Relaxed structures: Ba2AgGa4Ge3

One point defect at a time was put into Ba2AgGa4Ge3: Ga vacancy (site 1 of 3); Ba vacancy; Ga interstitial. The perfect cell has 30 atoms. Its lattice was held, and the atoms relaxed.

A neutral Ga vacancy (site 1 of 3) in Ba2AgGa4Ge3 (P-4m2), 30-atom cell, relaxed in r2SCAN:
{"group": "C222", "cell": {"a": 6.64, "b": 19.921, "c": 10.415}, "sites": [["Ag", "2a", 0, 0, 0], ["Ag", "4g", 0, 0.3334, 0], ["Ba", "4k", 0.25, 0.25, 0.7445], ["Ba", "8l", 0.2391, 0.4188, 0.2567], ["Ga", "2d", 0, 0, 0.5], ["Ga", "4h", 0, 0.1676, 0.5], ["Ga", "4h", 0, 0.3405, 0.5], ["Ga", "4k", 0.25, 0.25, 0.1281], ["Ga", "8l", 0.2428, 0.0856, 0.873], ["Ge", "2b", 0, 0.5, 0], ["Ge", "4g", 0, 0.1682, 0], ["Ge", "4k", 0.25, 0.25, 0.3781], ["Ge", "8l", 0.2328, 0.0852, 0.6247]]}

A neutral Ga vacancy (site 1 of 3) in Ba2AgGa4Ge3 (P-4m2), 30-atom cell, relaxed in PBEsol:
{"group": "C222", "cell": {"a": 6.574, "b": 19.721, "c": 10.294}, "sites": [["Ag", "2a", 0, 0, 0], ["Ag", "4g", 0, 0.3334, 0], ["Ba", "4k", 0.25, 0.25, 0.7442], ["Ba", "8l", 0.2405, 0.4183, 0.2569], ["Ga", "2d", 0, 0, 0.5], ["Ga", "4h", 0, 0.1667, 0.5], ["Ga", "4h", 0, 0.3393, 0.5], ["Ga", "4k", 0.25, 0.25, 0.1273], ["Ga", "8l", 0.2447, 0.0852, 0.8731], ["Ge", "2b", 0, 0.5, 0], ["Ge", "4g", 0, 0.1678, 0], ["Ge", "4k", 0.25, 0.25, 0.3774], ["Ge", "8l", 0.2379, 0.0839, 0.6247]]}

A neutral Ga interstitial in Ba2AgGa4Ge3 (P-4m2), 30-atom cell, relaxed in r2SCAN:
31
Lattice="-4.6954 -4.6954 0 0 0 -10.415 4.6954 -9.3907 0" pbc="T T T"
Ge 2.348 -7.043 -10.376
Ge -2.459 -7.081 -10.31
Ag -4.62 -4.75 -10.269
Ag -0.075 -4.641 -10.269
Ge -2.236 -2.31 -10.31
Ga 0 -9.391 -10.207
Ga 2.401 -9.337 -9.05
Ga -2.348 -4.695 -8.996
Ga 2.294 -4.749 -9.05
Ba 0.027 -11.704 -7.754
Ba -0.027 -7.077 -7.754
Ba 0 -2.348 -7.741
Ge 2.414 -9.335 -6.411
Ge 2.281 -4.751 -6.411
Ge -2.348 -4.695 -6.41
Ga 2.385 -11.677 -5.158
Ga 0 -9.391 -5.219
Ga -2.385 -7.105 -5.158
Ga -4.605 -4.698 -5.182
Ga -0.09 -4.693 -5.182
Ga 2.348 -7.043 -5.089
Ge 0.115 -11.688 -3.892
Ge -0.115 -7.094 -3.892
Ge 0 -2.348 -3.899
Ba 2.861 -9.288 -2.542
Ba 1.834 -4.798 -2.542
Ba -2.348 -4.695 -2.511
Ag 0 -9.391 -2.441
Ga 0 -2.348 -1.23
Ga 0.158 -11.75 -1.108
Ga -0.158 -7.031 -1.108

A neutral Ga interstitial in Ba2AgGa4Ge3 (P-4m2), 30-atom cell, relaxed in PBEsol:
31
Lattice="-4.6484 -4.6484 0 0 0 -10.2942 4.6484 -9.2967 0" pbc="T T T"
Ge 2.324 -6.973 -10.265
Ge -2.415 -7.005 -10.184
Ag -4.58 -4.701 -10.153
Ag -0.068 -4.595 -10.153
Ge -2.233 -2.292 -10.184
Ga 0 -9.297 -10.078
Ga 2.384 -9.248 -8.937
Ga 2.264 -4.697 -8.937
Ga -2.324 -4.648 -8.898
Ba 0.018 -11.587 -7.659
Ba -0.018 -7.006 -7.659
Ba 0 -2.324 -7.649
Ge -2.324 -4.648 -6.35
Ge 2.383 -9.246 -6.34
Ge 2.265 -4.699 -6.34
Ga 0 -9.297 -5.158
Ga 2.355 -11.569 -5.1
Ga -2.355 -7.025 -5.1
Ga -4.566 -4.656 -5.126
Ga -0.082 -4.641 -5.126
Ga 2.324 -6.973 -5.018
Ge 0.105 -11.59 -3.831
Ge -0.105 -7.004 -3.831
Ge 0 -2.324 -3.846
Ba 2.83 -9.218 -2.522
Ba 1.819 -4.727 -2.522
Ba -2.324 -4.648 -2.485
Ag 0 -9.297 -2.413
Ga 0 -2.324 -1.212
Ga 0.136 -11.649 -1.108
Ga -0.136 -6.944 -1.108
